Orthorhombic In2Ga2AlSb5 from first principles

In2Ga2AlSb5 was derived from In2Ga2AlSb5 (Imm2; itself made from GaSb by substitution) by rearranging the Al and Ga atoms into a pattern of space group C222.

Structure relaxed by r2SCAN in the program VASP. Also run on that structure: the hybrid PBEsol0 (VASP). Relaxed separately: PBEsol (VASP).

Computing times, on virtual CPUs of a shared Intel Xeon server
Method | k-points | One run
r2SCAN (VASP) | 3×3×3 | 4.1 min on 6 CPUs
PBEsol (VASP) | 3×3×3 | 5.4 min on 2 CPUs
PBEsol0 (VASP) | 2×2×2 | 4.3 min on 16 CPUs
One run is the wall time to compute the 20-atom cell from scratch, at fixed geometry with those k-points, plus any analysis of its bands, orbitals and charges, which differs between methods.

Property | Method and value
Band gap (eV) | r2SCAN gives 0.37, PBEsol0 gives 1.19, PBEsol gives 0.00
Formation energy (eV/atom) | r2SCAN gives −0.222, PBEsol gives −0.082
Volume per atom (Å³) | r2SCAN gives 31.48, PBEsol gives 31.11
Harmonic-mean electron mass (m_e) | r2SCAN gives 0.028

In r2SCAN the gap is direct in this ordered cell; the valence edge is mainly Sb p; the conduction edge is mainly Sb s and Ga s.

At 0 K, the machine-learned potential PET-OMAD-S finds no imaginary vibration in a supercell of 80 atoms. In r2SCAN another ordering, of space group F222, lies 2 meV/atom lower.

The crystal is orthorhombic (C222). Its primitive cell in POSCAR format:
In2Ga2AlSb5
1.0
4.4603 4.4657 0
4.4658 -4.4604 0
-2.2329 2.2302 -15.8027
Al Ga In Sb
2 4 4 10
Direct
0 0.602 0.204
0 0.1977 0.3954
0.5 0.1024 0.2049
0.5 0.6973 0.3946
0.5 0.8999 0.7997
0 0.3999 0.7997
0.5 0.5011 0.0021
0 0.0008 0.0017
0 0.7989 0.5977
0.5 0.2986 0.5973
0.2507 0.3035 0.1101
0.7493 0.8066 0.1101
0.251 0.8999 0.2997
0.749 0.3999 0.2997
0.2507 0.4962 0.4894
0.7493 0.9931 0.4894
0.2499 0.1032 0.7055
0.7501 0.6023 0.7055
0.2499 0.6965 0.8939
0.7501 0.1974 0.8939